Magnetic moments of Dy3Ni2Sn3 (Cmcm)

The starting structure is that of Lu3Ir2Ge3 (Cmcm), with Lu replaced by Dy, Ir replaced by Ni, and Ge replaced by Sn.

VASP relaxed the atoms and the lattice in PBE, with PBE PAW potentials (Ni_pv, Sn_d, Dy_3), a 520 eV cutoff, Gaussian smearing of 0.1 eV and 7×7×2 k-points along the computed cell's own vectors. The spins are collinear and spin–orbit coupling is left out, so no moment has an orbital part. An atom's moment is the part within a sphere round it, so the atoms' moments needn't add up to the cell's.

Computing times, on virtual CPUs of a shared server
Method | k-points | Work | Runs | Total CPU time
PBE (VASP) | 7×7×2 | 1 cell of 16 atoms, relaxed | 5 | 6.1 h
A total includes any relaxation, mostly from another method's geometry, and further runs for band edges, spin states, other properties or references, whose cells and meshes can differ.

The 4f electrons of Dy are frozen in the core, as in Dy³⁺, so no computed moment includes theirs. By Hund's rules the free ion has 10 μB, from spin and orbit together, and a crystal's field can lower that. The PBE formation energy is against the pure elements, each relaxed by the same method, and has no fitted corrections. In a test on known compounds, such values lay typically 0.05 eV per atom from measured enthalpies, and over 0.18 in one case of ten. It doesn't show whether the crystal is stable against other compounds.

The crystal is orthorhombic, Cmcm (No. 63), with a = 4.437 Å, b = 10.762 Å, c = 14.881 Å. These and the sites are of the conventional cell, and the computed one has 16 atoms.

Element | Site | Position | Spin moment in PBE, without the 4f electrons of Dy (μB)
Ni | 8f | 0, 0.7037, 0.1064 | 0.00
Sn | 8f | 0, 0.1329, 0.0366 | 0.00
Sn | 4c | 0, 0.1531, 3/4 | 0.00
Dy | 8f | 0, 0.4224, 0.1108 | 0.00
Dy | 4c | 0, 0.1430, 1/4 | 0.00

Property | Method and value
Net spin moment of the 16-atom cell, without the 4f electrons of Dy | PBE gives 0.00 μB
Formation energy | PBE gives −0.682 eV/atom
Volume | PBE gives 22.21 Å³ per atom

In PBE the state given has no atom with a moment of 0.1 μB or more, and no gap or one of under 0.1 eV. Its spins started with sizes of 1.5 μB on Ni. The crystal was first relaxed from a start with parallel spins, and two other patterns of signs were then tried at that geometry. Both ended with much the same moments as the first. An order that wasn't tried may lie lower. The relaxation kept the symmetry of the atoms and their starting spins. Any distortions of under 0.02 Å were then averaged out.